Relaxed structures: GeClBr

In GeClBr, every Cl atom was replaced by F or I. Each began in the structure of GeClBr, and the atoms and the lattice relaxed within its symmetry.

GeClBr (Pmn21), relaxed in rVV10 (our DFT code):
{"group": "Pmn2_1", "cell": {"a": 4.044, "b": 6.774, "c": 6.301}, "sites": [["Br", "2a", 0, 0.1064, 0.7545], ["Cl", "2a", 0, 0.4192, 0.2456], ["Ge", "2a", 0, 0.7243, 0.0201]]}

GeClBr (Pmn21), relaxed in LDA (CP2K):
{"group": "Pmn2_1", "cell": {"a": 3.921, "b": 6.623, "c": 6.042}, "sites": [["Br", "2a", 0, 0.1098, 0.7602], ["Cl", "2a", 0, 0.4227, 0.2483], ["Ge", "2a", 0, 0.7261, 0.0118]]}

GeFBr (Pmn21), relaxed in r2SCAN+rVV10 (our DFT code):
{"group": "Pmn2_1", "cell": {"a": 3.872, "b": 7.883, "c": 4.236}, "sites": [["Br", "2a", 0, 0.1617, 0.7825], ["F", "2a", 0, 0.515, 0.2716], ["Ge", "2a", 0, 0.6817, 0.9661]]}

GeFBr (Pmn21), relaxed in rVV10 (our DFT code):
{"group": "Pmn2_1", "cell": {"a": 3.924, "b": 7.923, "c": 4.214}, "sites": [["Br", "2a", 0, 0.1576, 0.7827], ["F", "2a", 0, 0.5088, 0.2825], ["Ge", "2a", 0, 0.6789, 0.955]]}

GeIBr (Pmn21), relaxed in r2SCAN+rVV10 (our DFT code):
{"group": "Pmn2_1", "cell": {"a": 4.138, "b": 7.177, "c": 6.861}, "sites": [["Br", "2a", 0, 0.0804, 0.7754], ["Ge", "2a", 0, 0.7885, 0.979], ["I", "2a", 0, 0.3961, 0.2658]]}

GeIBr (Pmn21), relaxed in rVV10 (our DFT code):
{"group": "Pmn2_1", "cell": {"a": 4.237, "b": 7.194, "c": 6.729}, "sites": [["Br", "2a", 0, 0.0883, 0.769], ["Ge", "2a", 0, 0.7803, 0.9942], ["I", "2a", 0, 0.398, 0.257]]}

GeIBr (Pmn21), relaxed in LDA (CP2K):
{"group": "Pmn2_1", "cell": {"a": 4.115, "b": 6.952, "c": 6.493}, "sites": [["Br", "2a", 0, 0.0894, 0.7614], ["Ge", "2a", 0, 0.7679, 0.0123], ["I", "2a", 0, 0.394, 0.2465]]}
